Relaxed structures: Cu2HgSnS2Te2

In Cu2HgSnS2Te2, every Sn atom was replaced by Ge or Pb. Each began in the structure of Cu2HgSnS2Te2, and the atoms and the lattice relaxed within its symmetry.

Cu2HgSnS2Te2 (Fmm2), relaxed in HSE06 (our DFT code):
{"group": "Fmm2", "cell": {"a": 8.36, "b": 8.485, "c": 11.673}, "sites": [["Cu", "8b", 0.25, 0.25, 0.4997], ["Hg", "4a", 0, 0, 0.7817], ["S", "8d", 0.2367, 0, 0.4092], ["Sn", "4a", 0, 0, 0.2836], ["Te", "8c", 0, 0.2458, 0.1322]]}

Cu2HgSnS2Te2 (Fmm2), relaxed in HISS (our DFT code):
{"group": "Fmm2", "cell": {"a": 8.301, "b": 8.462, "c": 11.625}, "sites": [["Cu", "8b", 0.25, 0.25, 0.4996], ["Hg", "4a", 0, 0, 0.7816], ["S", "8d", 0.2361, 0, 0.408], ["Sn", "4a", 0, 0, 0.2834], ["Te", "8c", 0, 0.2456, 0.1338]]}

Cu2HgSnS2Te2 (Fmm2), relaxed in LDA (CP2K):
{"group": "Fmm2", "cell": {"a": 8.217, "b": 8.236, "c": 11.557}, "sites": [["Cu", "8b", 0.25, 0.25, 0.0015], ["Hg", "4a", 0, 0, 0.2123], ["S", "8c", 0, 0.2399, 0.5872], ["Sn", "4a", 0, 0, 0.7176], ["Te", "8d", 0.2494, 0, 0.8725]]}

Cu2HgGeS2Te2 (Fmm2), relaxed in HSE06 (our DFT code):
{"group": "Fmm2", "cell": {"a": 8.262, "b": 8.396, "c": 11.268}, "sites": [["Cu", "8b", 0.25, 0.25, 0.4985], ["Ge", "4a", 0, 0, 0.2879], ["Hg", "4a", 0, 0, 0.7755], ["S", "8d", 0.2225, 0, 0.406], ["Te", "8c", 0, 0.2308, 0.1376]]}

Cu2HgGeS2Te2 (Fmm2), relaxed in HISS (our DFT code):
{"group": "Fmm2", "cell": {"a": 8.2, "b": 8.367, "c": 11.237}, "sites": [["Cu", "8b", 0.25, 0.25, 0.4985], ["Ge", "4a", 0, 0, 0.2876], ["Hg", "4a", 0, 0, 0.7755], ["S", "8d", 0.2219, 0, 0.4047], ["Te", "8c", 0, 0.2308, 0.1391]]}

Cu2HgGeS2Te2 (Fmm2), relaxed in LDA (CP2K):
{"group": "Fmm2", "cell": {"a": 8.118, "b": 8.156, "c": 11.149}, "sites": [["Cu", "8b", 0.25, 0.25, 0.4968], ["Ge", "4a", 0, 0, 0.2848], ["Hg", "4a", 0, 0, 0.7859], ["S", "8d", 0.2252, 0, 0.4086], ["Te", "8c", 0, 0.236, 0.133]]}

Cu2HgPbS2Te2 (Fmm2), relaxed in HSE06 (our DFT code):
{"group": "Fmm2", "cell": {"a": 8.43, "b": 8.502, "c": 11.839}, "sites": [["Cu", "8b", 0.25, 0.25, 0.0001], ["Hg", "4a", 0, 0, 0.7883], ["Pb", "4a", 0, 0, 0.2788], ["S", "8d", 0.2442, 0, 0.4122], ["Te", "8c", 0, 0.243, 0.6279]]}

Cu2HgPbS2Te2 (Fmm2), relaxed in HISS (our DFT code):
{"group": "Fmm2", "cell": {"a": 8.366, "b": 8.491, "c": 11.759}, "sites": [["Cu", "8b", 0.25, 0.25, 0.4998], ["Hg", "4a", 0, 0, 0.7879], ["Pb", "4a", 0, 0, 0.2785], ["S", "8d", 0.2427, 0, 0.4108], ["Te", "8c", 0, 0.2439, 0.6301]]}

Cu2HgPbS2Te2 (Fmm2), relaxed in LDA (CP2K):
{"group": "Fmm2", "cell": {"a": 8.187, "b": 8.314, "c": 11.793}, "sites": [["Cu", "8b", 0.25, 0.25, 0.0006], ["Hg", "4a", 0, 0, 0.2106], ["Pb", "4a", 0, 0, 0.7182], ["S", "8c", 0, 0.2491, 0.0844], ["Te", "8d", 0.2418, 0, 0.3768]]}

Cu2HgGeS2Te2 (Fmm2), held on the lattice of Cu2HgSnS2Te2, relaxed in r2SCAN (our DFT code):
{"group": "Fmm2", "cell": {"a": 8.378, "b": 8.394, "c": 11.663}, "sites": [["Cu", "8b", 0.25, 0.25, 0.4995], ["Ge", "4a", 0, 0, 0.2891], ["Hg", "4a", 0, 0, 0.774], ["S", "8d", 0.2225, 0, 0.4073], ["Te", "8c", 0, 0.2302, 0.1354]]}

Cu2HgGeS2Te2 (Fmm2), held on the lattice of Cu2HgSnS2Te2, relaxed in HSE06 (our DFT code):
{"group": "Fmm2", "cell": {"a": 8.359, "b": 8.485, "c": 11.674}, "sites": [["Cu", "8b", 0.25, 0.25, 0.4997], ["Ge", "4a", 0, 0, 0.29], ["Hg", "4a", 0, 0, 0.7698], ["S", "8d", 0.2214, 0, 0.4046], ["Te", "8c", 0, 0.2282, 0.1397]]}

Cu2HgGeS2Te2 (Fmm2), held on the lattice of Cu2HgSnS2Te2, relaxed in HISS (our DFT code):
{"group": "Fmm2", "cell": {"a": 8.3, "b": 8.462, "c": 11.629}, "sites": [["Cu", "8b", 0.25, 0.25, 0.4994], ["Ge", "4a", 0, 0, 0.2895], ["Hg", "4a", 0, 0, 0.7702], ["S", "8d", 0.2209, 0, 0.4032], ["Te", "8c", 0, 0.2284, 0.1413]]}

Cu2HgGeS2Te2 (Fmm2), held on the lattice of Cu2HgSnS2Te2, relaxed in LDA (CP2K):
{"group": "Fmm2", "cell": {"a": 8.218, "b": 8.236, "c": 11.557}, "sites": [["Cu", "8b", 0.25, 0.25, 0.0019], ["Ge", "4a", 0, 0, 0.7142], ["Hg", "4a", 0, 0, 0.2169], ["S", "8c", 0, 0.2256, 0.5922], ["Te", "8d", 0.2351, 0, 0.8665]]}
